Tetragonal V4NbC4 from first principles

V4NbC4 was modelled from Ta4MoC4 (I4/m) by replacing Ta by V, then replacing Mo by Nb.

Method
r2SCAN: meta-GGA DFT (our DFT code), gave the structure
HSE06: hybrid DFT (our DFT code), relaxed for itself
PBEsol: plane-wave DFT (our DFT code), relaxed for itself

Computing times, on virtual CPUs of a shared AMD EPYC server
Method | k-points | One run
r2SCAN (our DFT code) | 9×9×9 | 52 s on 1 CPU
PBEsol (our DFT code) | 9×9×9 | 35 s on 1 CPU
revTPSS (VASP) | 9×9×9 | not given
HSE06 (our DFT code) | 9×9×9 | 43 s on 8 CPUs
HSEsol+SOC (our DFT code) | 9×9×9 | 2.6 min on 16 CPUs
One run is the wall time to compute the 9-atom cell from scratch, at fixed geometry with those k-points, plus any analysis of its bands, orbitals and charges, which differs between methods.

The formation energy's elemental references include diamond-cubic C. HSE06 tends to make a metal's bands too wide and its moments too large, so a GGA is often nearer to measurement. The density of states is a broadened average over interpolated bands, and can be 20% or more from the value at the Fermi level itself.

Properties
Property | Method and value
Formation energy (eV/atom) | r2SCAN gives −0.636, HSE06 gives −0.650, PBEsol gives −0.583
Volume per atom (Å³) | r2SCAN gives 10.33, HSE06 gives 10.12, PBEsol gives 10.10
Bulk modulus (GPa) | PBEsol gives 250
Density of states at E_F (states/eV per atom) | r2SCAN gives 0.67, HSE06 gives 0.47, PBEsol gives 0.69
Shear modulus (GPa) | PBEsol gives 148
Debye temperature from elasticity (K) | PBEsol gives 741

It has no band gap in r2SCAN, and the states at the Fermi level are mainly V d and Nb d. It has none in HSE06 or HSEsol+SOC either. The tight-binding model GFN1-xTB disagrees on the shear modulus, giving 101 GPa.

Stability
At 0 K, r2SCAN finds no imaginary vibration at the zone centre.

Structure
The crystal is tetragonal (I4/m). Its primitive cell in POSCAR format:
V4NbC4
1.0
-3.3641 3.3641 2.0546
3.3641 -3.3641 2.0546
3.3641 3.3641 -2.0546
C Nb V
4 1 4
Direct
0.1037 0.6949 0.7986
0.8963 0.3051 0.2014
0.3051 0.1037 0.4089
0.6949 0.8963 0.5911
0 0 0
0.1771 0.3826 0.5597
0.8229 0.6174 0.4403
0.6174 0.1771 0.7945
0.3826 0.8229 0.2055